Relaxed structures: Gd2O3

Superlattices of Gd2O3 and In2O3 were built with (0001) interfaces. Each has n planes of Gd and then n of In, and n was varied. Each stands free: its atoms and lattice relaxed, so the two kinds of layer share one in-plane lattice. The two pure crystals are given unstrained, in the same structure.

GdInO3 (P3m1), 1 + 1 superlattice, spin-polarized, unstable to distortion according to a learned potential, relaxed in r2SCAN (VASP):
{"group": "P3m1", "cell": {"a": 3.603, "c": 5.914}, "sites": [["Gd", "1c", "2/3", "1/3", 0.7703], ["In", "1a", 0, 0, 0.2566], ["O", "1a", 0, 0, 0.6385], ["O", "1b", "1/3", "2/3", 0], ["O", "1c", "2/3", "1/3", 0.3345]]}

GdInO3 (P-3m1), 2 + 2 superlattice, spin-polarized, unstable to distortion according to a learned potential, relaxed in r2SCAN (VASP):
{"group": "P-3m1", "cell": {"a": 3.612, "c": 11.7}, "sites": [["Gd", "2d", "1/3", "2/3", 0.6324], ["In", "2d", "1/3", "2/3", 0.1224], ["O", "2c", 0, 0, 0.2428], ["O", "2d", "1/3", "2/3", 0.4267], ["O", "2d", "1/3", "2/3", 0.9238]]}

In2O3 (P-3m1), unstable to distortion according to a learned potential, relaxed in PBEsol (VASP):
{"group": "P-3m1", "cell": {"a": 3.427, "c": 6.075}, "sites": [["In", "2d", "1/3", "2/3", 0.2369], ["O", "1a", 0, 0, 0], ["O", "2d", "1/3", "2/3", 0.6531]]}
